Relaxed structures: Hg7S2Se2Te3

In Hg7S2Se2Te3, every Hg atom was replaced by Zn or Cd. Each began in the structure of Hg7S2Se2Te3, and the atoms and the lattice relaxed within its symmetry.

Cd7S2Se2Te3 (R3m), held on the lattice of Hg7S2Se2Te3, relaxed in PBEsol:
{"group": "R3m", "cell": {"a": 4.399, "c": 75.609}, "sites": [["Cd", "3a", 0, 0, 0.0001], ["Cd", "3a", 0, 0, 0.1468], ["Cd", "3a", 0, 0, 0.2875], ["Cd", "3a", 0, 0, 0.4283], ["Cd", "3a", 0, 0, 0.5688], ["Cd", "3a", 0, 0, 0.7095], ["Cd", "3a", 0, 0, 0.8594], ["S", "3a", 0, 0, 0.0338], ["S", "3a", 0, 0, 0.893], ["Se", "3a", 0, 0, 0.1817], ["Se", "3a", 0, 0, 0.3224], ["Te", "3a", 0, 0, 0.4654], ["Te", "3a", 0, 0, 0.6062], ["Te", "3a", 0, 0, 0.7469]]}
